Tetragonal Ir2NiCuAl2 from first principles

Ir2NiCuAl2 was modelled from Ru2NiCuAl2 (P4mm; itself made from RuAl by substitution) by replacing Ru by Ir.

Method
Structure relaxed by r2SCAN in the program VASP. Also run on that structure: the hybrid HSE06 (VASP). Relaxed separately: PBEsol (VASP) and the machine-learned potential SevenNet-0.

Computing times, on virtual CPUs of a shared Intel Xeon server
Method | k-points | One run
r2SCAN (VASP) | 10×10×2 | not given
r2SCAN (GPAW) | 10×10×2 | 8 min on 8 CPUs
PBEsol (VASP) | 10×10×2 | not given
TM (VASP) | 10×10×2 | not given
MS1 (VASP) | 10×10×2 | not given
HSE06 (VASP) | 10×10×2 | not given
N12-SX (VASP) | 10×10×2 | not given
SevenNet-0 | n/a | under 1 s on 1 CPU
One run is the wall time to compute the 12-atom cell from scratch, at fixed geometry with those k-points, plus any analysis of its bands, orbitals and charges, which differs between methods. HSE06 (VASP) takes its exact exchange from every second k-point along each axis. N12-SX (VASP) takes its exact exchange from every second k-point along each axis.

The properties listed below are for a state with no moment on Ni. HSE06 tends to make a metal's bands too wide and its moments too large, so a GGA is often nearer to measurement. The density of states is a broadened average over interpolated bands, and can be 20% or more from the value at the Fermi level itself.

Structure
data_Ir2NiCuAl2
_symmetry_space_group_name_H-M 'P4mm'
_symmetry_Int_Tables_number 99
_cell_length_a 2.97
_cell_length_b 2.97
_cell_length_c 17.282
_cell_angle_alpha 90
_cell_angle_beta 90
_cell_angle_gamma 90
loop_
_atom_site_label
_atom_site_fract_x
_atom_site_fract_y
_atom_site_fract_z
Al1 0 0 0.0041
Al2 0 0 0.1652
Al3 0 0 0.3417
Al4 0 0 0.6618
Ni1 0.5 0.5 0.0875
Ni2 0.5 0.5 0.4156
Cu1 0 0 0.4892
Cu2 0 0 0.8351
Ir1 0.5 0.5 0.2516
Ir2 0.5 0.5 0.5765
Ir3 0.5 0.5 0.7469
Ir4 0.5 0.5 0.925

Properties
Property | Method and value
Formation energy (eV/atom) | r2SCAN gives −0.581, PBEsol gives −0.516, SevenNet-0 gives −0.535
Volume per atom (Å³) | r2SCAN gives 12.70, PBEsol gives 12.62, SevenNet-0 gives 13.19
Bulk modulus (GPa) | SevenNet-0 gives 218
Density of states within 0.4 eV of E_F (states/eV per atom) | r2SCAN gives 0.49, HSE06 gives 0.27, PBEsol gives 0.54

It has no band gap in r2SCAN. It has none in HSE06 or N12-SX either.

Stability
At 0 K, SevenNet-0 finds no imaginary vibration in a supercell of 48 atoms.